Relaxed structures: USn3

One point defect at a time was put into USn3: Sn vacancy (site 1 of 2); Sn vacancy (site 2 of 2); U vacancy. The perfect cell has 32 atoms. In each cell the atoms and the lattice relaxed.

A neutral Sn vacancy (site 1 of 2) in USn3 (P4/mmm), 32-atom cell, spin-polarized, relaxed in PBEsol:
{"group": "Immm", "cell": {"a": 9.031, "b": 9.118, "c": 18.15}, "sites": [["Sn", "2a", 0, 0, 0], ["Sn", "2b", 0, 0.5, 0.5], ["Sn", "2c", 0, 0, 0.5], ["Sn", "4i", 0, 0, 0.2527], ["Sn", "4j", 0, 0.5, 0.2518], ["Sn", "8k", 0.25, 0.25, 0.25], ["Sn", "8m", 0.2397, 0.5, 0.1213], ["Sn", "8m", 0.2479, 0.5, 0.3766], ["Sn", "8n", 0.2394, 0.2589, 0], ["U", "8l", 0, 0.2442, 0.128], ["U", "8l", 0, 0.2484, 0.3766]]}

A neutral Sn vacancy (site 2 of 2) in USn3 (P4/mmm), 32-atom cell, spin-polarized, relaxed in PBEsol:
{"group": "I4/mmm", "cell": {"a": 9.095, "c": 18.089}, "sites": [["Sn", "2b", 0, 0, 0.5], ["Sn", "4c", 0, 0.5, 0], ["Sn", "4d", 0, 0.5, 0.25], ["Sn", "4e", 0, 0, 0.2497], ["Sn", "16n", 0, 0.2419, 0.1206], ["Sn", "16n", 0, 0.2525, 0.3739], ["U", "8f", 0.25, 0.25, 0.25], ["U", "8h", 0.2448, 0.2448, 0.5]]}

A neutral U vacancy in USn3 (P4/mmm), 32-atom cell, spin-polarized, relaxed in PBEsol:
{"group": "I4/mmm", "cell": {"a": 9.09, "c": 18.141}, "sites": [["Sn", "8f", 0.25, 0.25, 0.25], ["Sn", "8h", 0.2439, 0.2439, 0], ["Sn", "16n", 0, 0.2435, 0.1217], ["Sn", "16n", 0, 0.2507, 0.3753], ["U", "2b", 0, 0, 0.5], ["U", "4c", 0, 0.5, 0], ["U", "4d", 0, 0.5, 0.25], ["U", "4e", 0, 0, 0.2491]]}
